Relaxed structures: Pb2CdSnSe4

In Pb2CdSnSe4, every Se atom was replaced by S or Te. Each began in the structure of Pb2CdSnSe4, and the atoms and the lattice relaxed within its symmetry.

Pb2CdSnSe4 (R-3m), relaxed in PBEsol (our DFT code):
{"group": "R-3m", "cell": {"a": 4.209, "c": 41.107}, "sites": [["Cd", "3a", 0, 0, 0], ["Pb", "6c", 0, 0, 0.2523], ["Se", "6c", 0, 0, 0.1251], ["Se", "6c", 0, 0, 0.3695], ["Sn", "3b", 0, 0, 0.5]]}

Pb2CdSnSe4 (R-3m), relaxed in BEEF-vdW (VASP):
{"group": "R-3m", "cell": {"a": 4.329, "c": 42.363}, "sites": [["Cd", "3a", 0, 0, 0], ["Pb", "6c", 0, 0, 0.2522], ["Se", "6c", 0, 0, 0.1251], ["Se", "6c", 0, 0, 0.37], ["Sn", "3b", 0, 0, 0.5]]}

Pb2CdSnSe4 (R-3m), relaxed in r2SCAN+SOC (our DFT code):
{"group": "R-3m", "cell": {"a": 4.247, "c": 41.687}, "sites": [["Cd", "3a", 0, 0, 0], ["Pb", "6c", 0, 0, 0.2522], ["Se", "6c", 0, 0, 0.1254], ["Se", "6c", 0, 0, 0.3697], ["Sn", "3b", 0, 0, 0.5]]}

Pb2CdSnSe4 (R-3m), relaxed in HISS (our DFT code):
{"group": "R-3m", "cell": {"a": 4.241, "c": 41.506}, "sites": [["Cd", "3a", 0, 0, 0], ["Pb", "6c", 0, 0, 0.2523], ["Se", "6c", 0, 0, 0.125], ["Se", "6c", 0, 0, 0.3698], ["Sn", "3b", 0, 0, 0.5]]}

Pb2CdSnS4 (R-3m), relaxed in PBEsol (our DFT code):
{"group": "R-3m", "cell": {"a": 4.059, "c": 39.711}, "sites": [["Cd", "3a", 0, 0, 0], ["Pb", "6c", 0, 0, 0.2526], ["S", "6c", 0, 0, 0.1251], ["S", "6c", 0, 0, 0.3693], ["Sn", "3b", 0, 0, 0.5]]}

Pb2CdSnS4 (R-3m), relaxed in BEEF-vdW (VASP):
{"group": "R-3m", "cell": {"a": 4.165, "c": 40.806}, "sites": [["Cd", "3a", 0, 0, 0], ["Pb", "6c", 0, 0, 0.2525], ["S", "6c", 0, 0, 0.125], ["S", "6c", 0, 0, 0.3697], ["Sn", "3b", 0, 0, 0.5]]}

Pb2CdSnS4 (R-3m), relaxed in r2SCAN+SOC (our DFT code):
{"group": "R-3m", "cell": {"a": 4.095, "c": 40.247}, "sites": [["Cd", "3a", 0, 0, 0], ["Pb", "6c", 0, 0, 0.2525], ["S", "6c", 0, 0, 0.1254], ["S", "6c", 0, 0, 0.3694], ["Sn", "3b", 0, 0, 0.5]]}

Pb2CdSnS4 (R-3m), relaxed in HISS (our DFT code):
{"group": "R-3m", "cell": {"a": 4.09, "c": 40.093}, "sites": [["Cd", "3a", 0, 0, 0], ["Pb", "6c", 0, 0, 0.2526], ["S", "6c", 0, 0, 0.1249], ["S", "6c", 0, 0, 0.3695], ["Sn", "3b", 0, 0, 0.5]]}

Pb2CdSnTe4 (R-3m), relaxed in BEEF-vdW (VASP):
{"group": "R-3m", "cell": {"a": 4.589, "c": 44.895}, "sites": [["Cd", "3a", 0, 0, 0], ["Pb", "6c", 0, 0, 0.2518], ["Sn", "3b", 0, 0, 0.5], ["Te", "6c", 0, 0, 0.1253], ["Te", "6c", 0, 0, 0.3707]]}

Pb2CdSnTe4 (R-3m), relaxed in r2SCAN+SOC (our DFT code):
{"group": "R-3m", "cell": {"a": 4.507, "c": 44.176}, "sites": [["Cd", "3a", 0, 0, 0], ["Pb", "6c", 0, 0, 0.2517], ["Sn", "3b", 0, 0, 0.5], ["Te", "6c", 0, 0, 0.1256], ["Te", "6c", 0, 0, 0.3705]]}

Pb2CdSnTe4 (R-3m), relaxed in HSE06 (our DFT code):
{"group": "R-3m", "cell": {"a": 4.505, "c": 44.013}, "sites": [["Cd", "3a", 0, 0, 0], ["Pb", "6c", 0, 0, 0.2517], ["Sn", "3b", 0, 0, 0.5], ["Te", "6c", 0, 0, 0.1254], ["Te", "6c", 0, 0, 0.3705]]}

Pb2CdSnTe4 (R-3m), relaxed in HISS (our DFT code):
{"group": "R-3m", "cell": {"a": 4.494, "c": 43.912}, "sites": [["Cd", "3a", 0, 0, 0], ["Pb", "6c", 0, 0, 0.2517], ["Sn", "3b", 0, 0, 0.5], ["Te", "6c", 0, 0, 0.1253], ["Te", "6c", 0, 0, 0.3706]]}

Pb2CdSnS4 (R-3m), held on the lattice of Pb2CdSnSe4, relaxed in r2SCAN (our DFT code):
{"group": "R-3m", "cell": {"a": 4.253, "c": 41.69}, "sites": [["Cd", "3a", 0, 0, 0], ["Pb", "6c", 0, 0, 0.2526], ["S", "6c", 0, 0, 0.1249], ["S", "6c", 0, 0, 0.3696], ["Sn", "3b", 0, 0, 0.5]]}

Pb2CdSnS4 (R-3m), held on the lattice of Pb2CdSnSe4, relaxed in PBEsol (our DFT code):
{"group": "R-3m", "cell": {"a": 4.209, "c": 41.107}, "sites": [["Cd", "3a", 0, 0, 0], ["Pb", "6c", 0, 0, 0.2526], ["S", "6c", 0, 0, 0.1249], ["S", "6c", 0, 0, 0.3694], ["Sn", "3b", 0, 0, 0.5]]}

Pb2CdSnS4 (R-3m), held on the lattice of Pb2CdSnSe4, relaxed in BEEF-vdW (VASP):
{"group": "R-3m", "cell": {"a": 4.329, "c": 42.365}, "sites": [["Cd", "3a", 0, 0, 0], ["Pb", "6c", 0, 0, 0.2524], ["S", "6c", 0, 0, 0.1248], ["S", "6c", 0, 0, 0.37], ["Sn", "3b", 0, 0, 0.5]]}

Pb2CdSnS4 (R-3m), held on the lattice of Pb2CdSnSe4, relaxed in r2SCAN+SOC (our DFT code):
{"group": "R-3m", "cell": {"a": 4.247, "c": 41.686}, "sites": [["Cd", "3a", 0, 0, 0], ["Pb", "6c", 0, 0, 0.2525], ["S", "6c", 0, 0, 0.1251], ["S", "6c", 0, 0, 0.3695], ["Sn", "3b", 0, 0, 0.5]]}

Pb2CdSnS4 (R-3m), held on the lattice of Pb2CdSnSe4, relaxed in HSE06 (our DFT code):
{"group": "R-3m", "cell": {"a": 4.253, "c": 41.61}, "sites": [["Cd", "3a", 0, 0, 0], ["Pb", "6c", 0, 0, 0.2525], ["S", "6c", 0, 0, 0.1248], ["S", "6c", 0, 0, 0.3697], ["Sn", "3b", 0, 0, 0.5]]}

Pb2CdSnS4 (R-3m), held on the lattice of Pb2CdSnSe4, relaxed in HISS (our DFT code):
{"group": "R-3m", "cell": {"a": 4.24, "c": 41.514}, "sites": [["Cd", "3a", 0, 0, 0], ["Pb", "6c", 0, 0, 0.2526], ["S", "6c", 0, 0, 0.1247], ["S", "6c", 0, 0, 0.3696], ["Sn", "3b", 0, 0, 0.5]]}
